Trigonal PdCo2PtIn2 from first principles

This crystal was modelled from PdCo2NiGe2 (P3m1; itself made from Co2Ge by substitution) by replacing Ni by Pt, then replacing Ge by In.

How was it computed?
Our DFT code relaxed the cell in r2SCAN, with our DFT code's soft PAW datasets, plane waves to 500 eV, Gaussian smearing of 0.1 eV. A copy was also relaxed with the hybrid HSE06 (our DFT code).

Computing times, on virtual CPUs of a shared AMD EPYC server
Method | k-points | One run
r2SCAN (our DFT code) | 11×11×7 | 1.9 min on 2 CPUs
HLE17 (VASP) | 11×11×7 | not given
r2SCAN+rVV10 (our DFT code) | 11×11×7 | 2.2 min on 1 CPU
HSE12s (our DFT code) | 9×9×6 | 1.8 min on 12 CPUs
HSE06 (our DFT code) | 9×9×6 | 2 min on 12 CPUs
PBEsol+DMFT (w2dynamics) | 12×12×8 | not given
One run is the wall time to compute the 6-atom cell from scratch, at fixed geometry with those k-points, plus any analysis of its bands, orbitals and charges, which differs between methods. DMFT's k-points and times are for primitive cells, which can have fewer atoms, and one run covers its bands and all the iterations of its loop.

A machine-learned potential finds that this structure, once disturbed, distorts and gains at least 33 meV per atom. r2SCAN: This metal's shear constants change too much with the k-mesh or smearing to give. r2SCAN tends to overstate a metal's moments. HSE06 tends to make a metal's bands too wide and its moments too large, so a GGA is often nearer to measurement. Bulk PdCo2PtIn2 was computed with parallel spins. At its relaxed geometry under PBEsol, one antiparallel start ends about 15 meV per magnetic atom higher, and no other order was tried. That test may not hold for r2SCAN, which finds much larger moments.

What does the calculation predict?
Method | Formation energy (eV/atom) | Spin moment per atom (μB) | Volume per atom (Å³) | Bulk modulus (GPa)
r2SCAN | −0.104 | 0.61 | 15.82 | 129
HSE06 | −0.386 | 0.66 | 16.25 | n/a

It has no band gap in r2SCAN, and the states at the Fermi level are mainly Co d and In p. It has none in HSE12s or HSE06 either. LDA in the program VASP disagrees on the spin moment per atom, giving 0.31 μB. PBEsol in our DFT code disagrees on the spin moment per atom, giving 0.39 μB. Dynamical mean-field theory (PBEsol+DMFT in w2dynamics; U = 7.3 eV and J = 0.88 eV on Co d; U = 5.1 eV and J = 0.7 eV on Pd d) describes the paramagnet at 600 K. Such results depend on U and J. The paramagnet is a metal whose quasiparticles are damped, so its mass enhancement is rough. It has a mass enhancement of 4.4 and unscreened d moments of up to 1.3 μB.

What is known of its stability?
At 0 K, the machine-learned potential PET-OMat-S finds almost no stiffness against one strain.

Where are the atoms?
data_PdCo2PtIn2
_symmetry_space_group_name_H-M 'P3m1'
_symmetry_Int_Tables_number 156
_cell_length_a 4.471
_cell_length_b 4.471
_cell_length_c 5.483
_cell_angle_alpha 90
_cell_angle_beta 90
_cell_angle_gamma 120
loop_
_atom_site_label
_atom_site_fract_x
_atom_site_fract_y
_atom_site_fract_z
Co1 0.6667 0.3333 0.1532
Co2 0 0 0.5236
Pt1 0.3333 0.6667 0.8075
In1 0.3333 0.6667 0.3041
In2 0.6667 0.3333 0.6695
Pd1 0 0 0.0422